VFe5Cu2 (I4/mmm)

This crystal was derived from VNi5Cu2 (I4/mmm) by replacing Ni by Fe.

Method
PBEsol: plane-wave DFT (VASP), gave the structure
SevenNet-0: machine-learned potential, relaxed for itself

Computing times, on virtual CPUs of a shared AMD EPYC server
Method | k-points | One run
PBEsol (VASP) | 10×10×10 | not given
r2SCAN (GPAW) | 10×10×10 | 55 min on 8 CPUs
rMS-RPBEl (VASP) | 10×10×10 | not given
SevenNet-0 | n/a | under 1 s on 1 CPU
PBEsol+DMFT (w2dynamics) | 12×12×12 | not given
One run is the wall time to compute the 8-atom cell from scratch, at fixed geometry with those k-points, plus any analysis of its bands, orbitals and charges, which differs between methods. DMFT's k-points and times are for primitive cells, which can have fewer atoms, and one run covers its bands and all the iterations of its loop.

A machine-learned potential finds that this structure, once disturbed, distorts and gains at least 32 meV per atom. The spins were started parallel, and another order may lie lower.

Structure
The crystal is tetragonal (I4/mmm). Its primitive cell in extended XYZ format, in Å:
8
Lattice="0 -3.4327 0 -3.4327 0 0 1.7163 1.7163 -7.6739" pbc="T T T"
V 0 0 0
Fe -1.716 -1.716 0
Fe 0 -1.716 -5.738
Fe -1.716 0 -1.936
Fe -1.716 0 -5.738
Fe 0 -1.716 -1.936
Cu -1.716 -1.716 -3.819
Cu 0 0 -3.855

Stability
At 0 K, SevenNet-0 finds it unstable against strain. In PBEsol it is unstable against its elements.

Properties
Property | Method and value
Volume per atom (Å³) | SevenNet-0 gives 11.61

Dynamical mean-field theory (PBEsol+DMFT in w2dynamics; U = 6.6 eV and J = 0.82 eV on Fe d; U = 4.9 eV and J = 0.64 eV on V d) describes the paramagnet at 600 K. Such results depend on U and J. The paramagnet is a metal whose quasiparticles are damped, so its mass enhancement is rough. It has a mass enhancement of 3.2 and unscreened d moments of up to 1.6 μB.